Relaxed structures: LaPb3

In LaPb3, a fraction x of the Pb atoms was replaced by Bi. Every composition used one cell of 4 atoms with 3 of these sites, and the atoms and the lattice relaxed.

LaBiPb2 (P4/mmm), relaxed in PBEsol (VASP):
{"group": "P4/mmm", "cell": {"a": 4.814, "c": 5.096}, "sites": [["Bi", "1c", 0.5, 0.5, 0], ["La", "1a", 0, 0, 0], ["Pb", "2e", 0, 0.5, 0.5]]}

LaBiPb2 (P4/mmm), relaxed in LDA (GPAW):
{"group": "P4/mmm", "cell": {"a": 4.78, "c": 5.004}, "sites": [["Bi", "1c", 0.5, 0.5, 0], ["La", "1a", 0, 0, 0], ["Pb", "2e", 0, 0.5, 0.5]]}

LaBi2Pb (P4/mmm), relaxed in LDA (CP2K):
{"group": "P4/mmm", "cell": {"a": 5.095, "c": 4.537}, "sites": [["Bi", "2e", 0, 0.5, 0.5], ["La", "1a", 0, 0, 0], ["Pb", "1c", 0.5, 0.5, 0]]}

LaBi3 (Pm-3m), relaxed in r2SCAN (VASP):
{"group": "Pm-3m", "cell": {"a": 5.008}, "sites": [["Bi", "3c", 0, 0.5, 0.5], ["La", "1a", 0, 0, 0]]}
